Tetragonal CsRbH2I4 from first principles

CsRbH2I4 was derived from CsRbH2Cl4 (I422) by replacing Cl by I.

Structure relaxed by r2SCAN in our DFT code. Also run on that structure: G0W0@r2SCAN (VASP). Relaxed separately: PBEsol (our DFT code).

Computing times, on virtual CPUs of a shared AMD EPYC server
Method | k-points | One run
r2SCAN (our DFT code) | 5×5×5 | 90 s on 1 CPU
PBEsol (our DFT code) | 5×5×5 | 53 s on 1 CPU
LAK (VASP) | 5×5×5 | not given
HSE06 (VASP) | 3×3×3 | not given
r2SCAN0+SOC (our DFT code) | 3×3×3 | 2.9 min on 8 CPUs
G0W0@r2SCAN (VASP) | 3×3×3 | not given
evGW0@r2SCAN (VASP) | 2×2×2 | not given
One run is the wall time to compute the 8-atom cell from scratch, at fixed geometry with those k-points, plus any analysis of its bands, orbitals and charges, which differs between methods. Semilocal runs correct the energies, forces and stresses of HSE06 (VASP) and r2SCAN0+SOC (our DFT code) for a coarse k-mesh, and a single run's time leaves them out.

The G0W0@r2SCAN gap is rough, as its basis and k-mesh aren't fully converged. Spin-orbit coupling is left out of the properties listed below, though the crystal holds I. The formation energy's elemental references include the I2 molecule.

Property | r2SCAN | G0W0@r2SCAN | PBEsol
Band gap (eV) | 4.24 | 6.02 | 3.80
Formation energy (eV/atom) | −1.014 | n/a | −0.953
Volume per atom (Å³) | 40.76 | n/a | 38.77
Bulk modulus (GPa) | n/a | n/a | 9

In r2SCAN the valence edge is mainly I p. The self-consistent evGW0@r2SCAN in the program VASP gives a band gap of 6.29 eV.

At 0 K, r2SCAN finds a vibration that is very soft or unstable, though vdW-DF3-opt2 in the program Quantum ESPRESSO finds no imaginary vibration at the zone centre.

The crystal is tetragonal (I422). Its primitive cell in JSON:
{"lattice_angstrom": [[-4.1525, 4.1525, 4.728], [4.1525, -4.1525, 4.728], [4.1525, 4.1525, -4.728]], "species": ["H", "H", "I", "I", "I", "I", "Rb", "Cs"], "fractional": [[0.75, 0.25, 0.5], [0.25, 0.75, 0.5], [0.913, 0.413, 0.826], [0.413, 0.587, 0.5], [0.587, 0.087, 0.174], [0.087, 0.913, 0.5], [0.5, 0.5, 0.0], [0.0, 0.0, 0.0]]}